Ni2Sn (Pmmn)

Ni2Sn was built from Ni2Ge (Pmmn) by replacing Ge by Sn.

How was it computed?
r2SCAN: meta-GGA DFT, gave the structure
PBEsol: plane-wave DFT, relaxed for itself

Computing times, on virtual CPUs of a shared Intel Xeon server
Method | k-points | One run
r2SCAN | 14×10×6 | 2.7 min on 1 CPU
PBEsol | 14×10×6 | 1.7 min on 1 CPU
HSE06 | 11×8×5 | 82 s on 6 CPUs
HISS | 11×8×5 | 75 s on 6 CPUs
One run is the wall time to compute the 6-atom cell from scratch, at fixed geometry with those k-points, plus any analysis of its bands, orbitals and charges, which differs between methods.

A machine-learned potential finds that this structure, once disturbed, distorts and gains at least 56 meV per atom. The properties listed below are for a state with no moment on Ni. The plasma energy is the unscreened one, from the bands' slopes on the Fermi surface, which was sampled on a fine grid of its own, and not on the k-mesh. It is not the plasmon's energy, which is shifted by transitions between bands. Among metals that have been measured, Drude fits to optical data mostly come within 10% of such values for simple and noble metals. They are up to about 40% lower for transition metals and their compounds, and lower still for strongly correlated ones. The mean over directions is a root mean square. The product ρλ of resistivity and mean free path follows from the Fermi surface alone, which was sampled on a fine grid of its own, and not on the k-mesh. It assumes one mean free path λ for all electrons, and gives neither ρ nor λ by itself. The smaller it is, the less resistivity a thin film's or wire's surfaces add. As a guide to real films it is rough: among metals that have been measured, fits to resistivity against thickness match it for some, and are larger for most, at times tenfold. The mean over directions is a harmonic one.

What does the calculation predict?
Property | r2SCAN | PBEsol
Formation energy (eV/atom) | −0.002 | −0.104
Volume per atom (Å³) | 14.07 | 13.86
Drude plasma energy (mean over directions), in eV | 4.15 | 4.09
Resistivity times mean free path, ρλ (mean over directions), in 10⁻¹⁶ Ω m² | 14.4 | 14.0

It has no band gap in r2SCAN, and the states at the Fermi level are mainly Ni d. It has none in HSE06 or HISS either.

What is known of its stability?
At 0 K, PBEsol finds it unstable against strain.

Where are the atoms?
{"space_group": "Pmmn (No. 59, origin choice 1)", "abc_angstrom": [3.02, 4.051, 6.898], "angles": [90, 90, 90], "sites": [["Ni", "2a", 0, 0, 0.1261], ["Ni", "2b", 0.5, 0, 0.4561], ["Sn", "2a", 0, 0, 0.7626]]}